Relaxed structures: TiRhAs

Films of TiRhAs with (10-10) faces were cut to different thicknesses. Each has the bulk's composition, and bare surfaces. Indices refer to the conventional cell of the ordered crystal (P-62m). The in-plane lattice was held at the bulk's, and all atoms relaxed.

TiRhAs (P-62m), relaxed in PBEsol:
{"group": "P-62m", "cell": {"a": 6.426, "c": 3.705}, "sites": [["As", "1a", 0, 0, 0], ["As", "2d", "1/3", "2/3", 0.5], ["Rh", "3g", 0, 0.7422, 0.5], ["Ti", "3f", 0, 0.4109, 0]]}

The (10-10) surface of TiRhAs (P-62m), 5.6 Å film, relaxed in r2SCAN:
9
Lattice="6.4671 0 0 0 3.7302 0 0 0 17.5738" pbc="T T F"
Ti 4.568 0 6.833
As 0.06 1.865 6.809
Rh 2.635 1.865 7.227
Ti 0.366 0 8.787
As 2.86 0 8.787
Rh 4.883 1.865 8.787
Rh 2.635 1.865 10.347
Ti 4.568 0 10.741
As 0.06 1.865 10.764

The (10-10) surface of TiRhAs (P-62m), 5.6 Å film, relaxed in PBEsol:
9
Lattice="6.4261 0 0 0 3.7052 0 0 0 17.5738" pbc="T T F"
Ti 4.57 0 6.837
As 0.061 1.853 6.826
Rh 2.571 1.853 7.263
Ti 0.382 0 8.787
As 2.869 0 8.787
Rh 4.836 1.853 8.787
Rh 2.571 1.853 10.311
Ti 4.57 0 10.737
As 0.061 1.853 10.747

The (10-10) surface of TiRhAs (P-62m), 11.1 Å film, relaxed in r2SCAN:
18
Lattice="6.4671 0 0 0 3.7302 0 0 0 23.139" pbc="T T F"
As 0.076 1.865 6.721
Ti 4.728 0 6.799
Rh 2.445 1.865 7.386
Ti 0.515 0 8.643
Rh 4.86 1.865 8.638
As 3.073 0 8.795
Rh 2.427 1.865 10.34
As 6.447 1.865 10.521
Ti 4.529 0 11.095
Ti 1.296 0 12.044
As 3.214 1.865 12.618
Rh 5.661 1.865 12.799
As 6.306 0 14.344
Ti 3.749 0 14.496
Rh 1.627 1.865 14.501
Rh 5.679 1.865 15.753
Ti 1.494 0 16.34
As 3.31 1.865 16.418

The (10-10) surface of TiRhAs (P-62m), 11.1 Å film, relaxed in PBEsol:
18
Lattice="6.4261 0 0 0 3.7052 0 0 0 23.139" pbc="T T F"
Ti 4.666 0 6.8
As 0.062 1.853 6.757
Rh 2.419 1.853 7.426
Ti 0.517 0 8.686
Rh 4.841 1.853 8.675
As 3.093 0 8.817
Rh 2.4 1.853 10.313
As 6.408 1.853 10.554
Ti 4.51 0 11.085
Ti 1.297 0 12.054
As 3.195 1.853 12.585
Rh 5.613 1.853 12.826
As 6.307 0 14.322
Ti 3.73 0 14.453
Rh 1.628 1.853 14.464
Rh 5.632 1.853 15.713
Ti 1.453 0 16.339
As 3.275 1.853 16.382

The (10-10) surface of TiRhAs (P-62m), 16.7 Å film, relaxed in r2SCAN:
27
Lattice="6.4671 0 0 0 3.7302 0 0 0 28.7042" pbc="T T F"
Ti 4.742 0 6.745
As 0.097 1.865 6.657
Rh 2.448 1.865 7.373
Ti 0.544 0 8.592
Rh 4.898 1.865 8.57
As 3.119 0 8.769
Rh 2.403 1.865 10.283
As 6.442 1.865 10.491
Ti 4.543 0 11.053
Ti 1.279 0 12.038
As 3.228 1.865 12.538
Rh 5.666 1.865 12.779
Ti 3.773 0 14.352
As 6.368 0 14.352
Rh 1.579 1.865 14.352
Rh 5.666 1.865 15.925
As 3.228 1.865 16.166
Ti 1.279 0 16.666
Ti 4.543 0 17.652
As 6.442 1.865 18.214
Rh 2.403 1.865 18.422
As 3.119 0 19.935
Ti 0.544 0 20.113
Rh 4.898 1.865 20.134
Rh 2.448 1.865 21.331
Ti 4.742 0 21.959
As 0.097 1.865 22.047

The (10-10) surface of TiRhAs (P-62m), 16.7 Å film, relaxed in PBEsol:
27
Lattice="6.4261 0 0 0 3.7052 0 0 0 28.7042" pbc="T T F"
As 0.077 1.853 6.739
Ti 4.673 0 6.783
Rh 2.435 1.853 7.416
Ti 0.533 0 8.677
Rh 4.864 1.853 8.654
As 3.117 0 8.814
Rh 2.388 1.853 10.281
As 6.406 1.853 10.561
Ti 4.523 0 11.076
Ti 1.284 0 12.061
As 3.207 1.853 12.533
Rh 5.617 1.853 12.845
Ti 3.759 0 14.352
As 6.363 0 14.352
Rh 1.595 1.853 14.352
Rh 5.617 1.853 15.859
As 3.207 1.853 16.171
Ti 1.284 0 16.643
Ti 4.523 0 17.628
As 6.406 1.853 18.144
Rh 2.388 1.853 18.423
As 3.117 0 19.89
Ti 0.533 0 20.027
Rh 4.864 1.853 20.051
Rh 2.435 1.853 21.288
Ti 4.673 0 21.922
As 0.077 1.853 21.965

The (10-10) surface of TiRhAs (P-62m), 22.3 Å film, relaxed in r2SCAN:
36
Lattice="6.4671 0 0 0 3.7302 0 0 0 34.2694" pbc="T T F"
As 0.107 1.865 6.624
Ti 4.749 0 6.71
Rh 2.46 1.865 7.335
Rh 4.906 1.865 8.536
Ti 0.553 0 8.561
As 3.127 0 8.734
Rh 2.409 1.865 10.246
As 6.449 1.865 10.459
Ti 4.551 0 11.022
Ti 1.286 0 12.005
As 3.236 1.865 12.501
Rh 5.672 1.865 12.748
Ti 3.783 0 14.316
As 6.385 0 14.317
Rh 1.593 1.865 14.309
Rh 5.653 1.865 15.865
As 3.228 1.865 16.139
Ti 1.291 0 16.631
Ti 4.524 0 17.638
As 6.462 1.865 18.131
Rh 2.42 1.865 18.404
Ti 0.55 0 19.954
As 3.152 0 19.952
Rh 4.826 1.865 19.96
Rh 2.438 1.865 21.522
As 0.003 1.865 21.768
Ti 4.52 0 22.264
Ti 1.317 0 23.247
As 3.215 1.865 23.811
Rh 5.643 1.865 24.023
As 6.36 0 25.535
Ti 3.786 0 25.708
Rh 1.672 1.865 25.734
Rh 5.694 1.865 26.935
Ti 1.515 0 27.559
As 3.34 1.865 27.645

The (10-10) surface of TiRhAs (P-62m), 22.3 Å film, relaxed in PBEsol:
36
Lattice="6.4261 0 0 0 3.7052 0 0 0 34.2694" pbc="T T F"
As 0.084 1.853 6.741
Ti 4.678 0 6.781
Rh 2.445 1.853 7.411
Ti 0.537 0 8.683
Rh 4.871 1.853 8.656
As 3.122 0 8.811
Rh 2.388 1.853 10.275
As 6.407 1.853 10.57
Ti 4.526 0 11.075
Ti 1.296 0 12.06
As 3.213 1.853 12.526
Rh 5.616 1.853 12.86
As 6.39 0 14.345
Rh 1.62 1.853 14.348
Ti 3.767 0 14.353
Rh 5.592 1.853 15.804
As 3.2 1.853 16.195
Ti 1.297 0 16.637
Ti 4.51 0 17.632
As 6.413 1.853 18.074
Rh 2.379 1.853 18.465
Ti 0.554 0 19.917
As 3.176 0 19.924
Rh 4.833 1.853 19.922
Rh 2.403 1.853 21.41
As 0 1.853 21.743
Ti 4.509 0 22.21
Ti 1.313 0 23.194
As 3.194 1.853 23.699
Rh 5.601 1.853 23.995
As 6.335 0 25.458
Ti 3.75 0 25.586
Rh 1.658 1.853 25.613
Rh 5.658 1.853 26.858
Ti 1.464 0 27.488
As 3.297 1.853 27.528
